Relaxed structures: Mg2AgAlTe4

In Mg2AgAlTe4, one Al atom in 5 was replaced by Ti, Zn or Cd. All runs used one cell of 40 atoms, in which the atoms and the lattice relaxed.

Ti substituting for Al in Mg2AgAlTe4 (I-42m), 1 in 5, spin-polarized, relaxed in r2SCAN:
{"group": "I-4", "cell": {"a": 14.374, "c": 12.563}, "sites": [["Ag", "2a", 0, 0, 0], ["Ag", "8g", 0.0984, 0.7009, 0.5005], ["Al", "8g", 0.1003, 0.6993, 0.0008], ["Mg", "2c", 0, 0.5, 0.25], ["Mg", "2d", 0, 0.5, 0.75], ["Mg", "8g", 0.1002, 0.2017, 0.7527], ["Mg", "8g", 0.1017, 0.2015, 0.2464], ["Te", "8g", 0.0423, 0.349, 0.8811], ["Te", "8g", 0.0483, 0.8562, 0.6267], ["Te", "8g", 0.0527, 0.8419, 0.1201], ["Te", "8g", 0.0576, 0.3519, 0.3782], ["Te", "8g", 0.2437, 0.7454, 0.8815], ["Ti", "2b", 0, 0, 0.5]]}

Ti substituting for Al in Mg2AgAlTe4 (I-42m), 1 in 5, spin-polarized, relaxed in PBEsol:
{"group": "I-4", "cell": {"a": 14.223, "c": 12.535}, "sites": [["Ag", "2a", 0, 0, 0], ["Ag", "8g", 0.0986, 0.7, 0.5005], ["Al", "8g", 0.1002, 0.6998, 0.0011], ["Mg", "2c", 0, 0.5, 0.25], ["Mg", "2d", 0, 0.5, 0.75], ["Mg", "8g", 0.1, 0.2016, 0.7515], ["Mg", "8g", 0.1019, 0.201, 0.2473], ["Te", "8g", 0.0439, 0.3491, 0.8819], ["Te", "8g", 0.0486, 0.855, 0.6232], ["Te", "8g", 0.052, 0.8442, 0.1197], ["Te", "8g", 0.056, 0.3513, 0.3795], ["Te", "8g", 0.2454, 0.7465, 0.8828], ["Ti", "2b", 0, 0, 0.5]]}

Ti substituting for Al in Mg2AgAlTe4 (I-42m), 1 in 5, spin-polarized, relaxed in r2SCAN+rVV10:
{"group": "I-4", "cell": {"a": 14.297, "c": 12.512}, "sites": [["Ag", "2a", 0, 0, 0], ["Ag", "8g", 0.0982, 0.7011, 0.5005], ["Al", "8g", 0.1003, 0.6993, 0.0008], ["Mg", "2c", 0, 0.5, 0.25], ["Mg", "2d", 0, 0.5, 0.75], ["Mg", "8g", 0.1002, 0.2018, 0.7528], ["Mg", "8g", 0.1018, 0.2015, 0.2463], ["Te", "8g", 0.0428, 0.3492, 0.8814], ["Te", "8g", 0.0484, 0.8559, 0.6267], ["Te", "8g", 0.0526, 0.8424, 0.1201], ["Te", "8g", 0.0573, 0.3517, 0.3782], ["Te", "8g", 0.2442, 0.7455, 0.8817], ["Ti", "2b", 0, 0, 0.5]]}

Zn substituting for Al in Mg2AgAlTe4 (I-42m), 1 in 5, relaxed in r2SCAN:
{"group": "I-4", "cell": {"a": 14.37, "c": 12.476}, "sites": [["Ag", "2a", 0, 0, 0], ["Ag", "8g", 0.0986, 0.7021, 0.5033], ["Al", "8g", 0.1007, 0.7, 0.0006], ["Mg", "2c", 0, 0.5, 0.25], ["Mg", "2d", 0, 0.5, 0.75], ["Mg", "8g", 0.0982, 0.2004, 0.7495], ["Mg", "8g", 0.1012, 0.1987, 0.2498], ["Te", "8g", 0.0423, 0.3481, 0.8807], ["Te", "8g", 0.0478, 0.8574, 0.6222], ["Te", "8g", 0.0528, 0.8424, 0.1209], ["Te", "8g", 0.0571, 0.3519, 0.3792], ["Te", "8g", 0.244, 0.7469, 0.8808], ["Zn", "2b", 0, 0, 0.5]]}

Zn substituting for Al in Mg2AgAlTe4 (I-42m), 1 in 5, relaxed in PBEsol:
{"group": "I-4", "cell": {"a": 14.209, "c": 12.483}, "sites": [["Ag", "2a", 0, 0, 0], ["Ag", "8g", 0.0986, 0.7015, 0.503], ["Al", "8g", 0.101, 0.7001, 0.0007], ["Mg", "2c", 0, 0.5, 0.25], ["Mg", "2d", 0, 0.5, 0.75], ["Mg", "8g", 0.0979, 0.2004, 0.7493], ["Mg", "8g", 0.1015, 0.1983, 0.2498], ["Te", "8g", 0.0439, 0.3486, 0.8818], ["Te", "8g", 0.0482, 0.8563, 0.6201], ["Te", "8g", 0.0522, 0.8443, 0.1198], ["Te", "8g", 0.0553, 0.3511, 0.3802], ["Te", "8g", 0.2461, 0.7475, 0.8819], ["Zn", "2b", 0, 0, 0.5]]}

Zn substituting for Al in Mg2AgAlTe4 (I-42m), 1 in 5, relaxed in r2SCAN+rVV10:
{"group": "I-4", "cell": {"a": 14.298, "c": 12.42}, "sites": [["Ag", "2a", 0, 0, 0], ["Ag", "8g", 0.0985, 0.7019, 0.5032], ["Al", "8g", 0.1008, 0.7001, 0.0006], ["Mg", "2c", 0, 0.5, 0.25], ["Mg", "2d", 0, 0.5, 0.75], ["Mg", "8g", 0.0983, 0.2004, 0.7494], ["Mg", "8g", 0.1012, 0.1986, 0.2498], ["Te", "8g", 0.0426, 0.3482, 0.8807], ["Te", "8g", 0.0478, 0.8572, 0.6219], ["Te", "8g", 0.0527, 0.8428, 0.1209], ["Te", "8g", 0.0567, 0.3517, 0.3792], ["Te", "8g", 0.2445, 0.7472, 0.8808], ["Zn", "2b", 0, 0, 0.5]]}

Cd substituting for Al in Mg2AgAlTe4 (I-42m), 1 in 5, relaxed in r2SCAN:
{"group": "I-4", "cell": {"a": 14.407, "c": 12.545}, "sites": [["Ag", "2a", 0, 0, 0], ["Ag", "8g", 0.0975, 0.6992, 0.502], ["Al", "8g", 0.1023, 0.6997, 0.0013], ["Cd", "2b", 0, 0, 0.5], ["Mg", "2c", 0, 0.5, 0.25], ["Mg", "2d", 0, 0.5, 0.75], ["Mg", "8g", 0.099, 0.2022, 0.7528], ["Mg", "8g", 0.1019, 0.2003, 0.2455], ["Te", "8g", 0.0404, 0.3492, 0.8824], ["Te", "8g", 0.0508, 0.8491, 0.63], ["Te", "8g", 0.0534, 0.8422, 0.12], ["Te", "8g", 0.0576, 0.3515, 0.3774], ["Te", "8g", 0.2455, 0.2541, 0.6177]]}

Cd substituting for Al in Mg2AgAlTe4 (I-42m), 1 in 5, relaxed in PBEsol:
{"group": "I-4", "cell": {"a": 14.257, "c": 12.526}, "sites": [["Ag", "2a", 0, 0, 0], ["Ag", "8g", 0.0975, 0.6983, 0.502], ["Al", "8g", 0.1027, 0.6999, 0.0013], ["Cd", "2b", 0, 0, 0.5], ["Mg", "2c", 0, 0.5, 0.25], ["Mg", "2d", 0, 0.5, 0.75], ["Mg", "8g", 0.0989, 0.2022, 0.7526], ["Mg", "8g", 0.102, 0.1999, 0.2458], ["Te", "8g", 0.0417, 0.3496, 0.8834], ["Te", "8g", 0.051, 0.8479, 0.6276], ["Te", "8g", 0.0528, 0.8442, 0.1189], ["Te", "8g", 0.0559, 0.3507, 0.3785], ["Te", "8g", 0.2463, 0.252, 0.6167]]}

Cd substituting for Al in Mg2AgAlTe4 (I-42m), 1 in 5, relaxed in r2SCAN+rVV10:
{"group": "I-4", "cell": {"a": 14.335, "c": 12.484}, "sites": [["Ag", "2a", 0, 0, 0], ["Ag", "8g", 0.0973, 0.6989, 0.5017], ["Al", "8g", 0.1024, 0.6998, 0.0013], ["Cd", "2b", 0, 0, 0.5], ["Mg", "2c", 0, 0.5, 0.25], ["Mg", "2d", 0, 0.5, 0.75], ["Mg", "8g", 0.0991, 0.2023, 0.7528], ["Mg", "8g", 0.1018, 0.2002, 0.2455], ["Te", "8g", 0.0407, 0.3493, 0.8825], ["Te", "8g", 0.0508, 0.8488, 0.6297], ["Te", "8g", 0.0533, 0.8427, 0.1199], ["Te", "8g", 0.0573, 0.3513, 0.3774], ["Te", "8g", 0.2457, 0.2536, 0.6176]]}
